CeZrO2S2 (R3m)

The starting structure is that of CeO2 (Fm-3m), with half of the O replaced by S and half of the Ce replaced by Zr in one ordered arrangement.

We optimised the atoms and lattice with plane-wave PBE+D3(BJ) in VASP, keeping the symmetry. We then ran the hybrid HSE06 (VASP) on the result. For comparison we relaxed it with the machine-learned potential SevenNet-l3i5+D3(BJ).

Computing times, on virtual CPUs of a shared server
Method | k-points | One run
PBE+D3(BJ) (VASP) | 7×7×7 | not given
SCAN (GPAW) | 7×7×7 | 23 min on 4 CPUs
HSE06 (VASP) | 4×4×4 | not given
SevenNet-l3i5+D3(BJ) | n/a | under 1 s on 1 CPU
One run is the wall time to compute the 6-atom cell from scratch, at fixed geometry with those k-points, plus any analysis of its bands, orbitals and charges, which differs between methods.

The formation energy's elemental references include the S8 molecule.

The crystal is trigonal (R3m). Its primitive cell in extended XYZ format, in Å:
6
Lattice="-1.8888 3.2714 0 1.8888 3.2714 0 -1.8888 -1.0905 -8.7877" pbc="T T T"
O 0 4.362 -1.355
O -1.889 3.271 -2.864
S 0 2.181 -5.255
S -1.889 1.09 -8.087
Zr -1.889 3.271 -0.723
Ce 0 4.362 -3.687

Property | Method and value
Band gap (eV) | PBE+D3(BJ) gives 1.11, HSE06 gives 2.18
Formation energy (eV/atom) | PBE+D3(BJ) gives −2.543, SevenNet-l3i5+D3(BJ) gives −2.522
Volume per atom (Å³) | PBE+D3(BJ) gives 18.10, SevenNet-l3i5+D3(BJ) gives 19.16
Bulk modulus (GPa) | PBE+D3(BJ) gives 51, SevenNet-l3i5+D3(BJ) gives 47
Shear modulus (GPa) | PBE+D3(BJ) gives 21, SevenNet-l3i5+D3(BJ) gives 17
Highest TO phonon at Γ (cm⁻¹) | PBE+D3(BJ) gives 495, SevenNet-l3i5+D3(BJ) gives 509

In PBE+D3(BJ) the gap is nearly direct; the valence edge is mainly S p; the conduction edge is mainly Ce f.

At 0 K, PBE+D3(BJ) finds no imaginary vibration at the zone centre.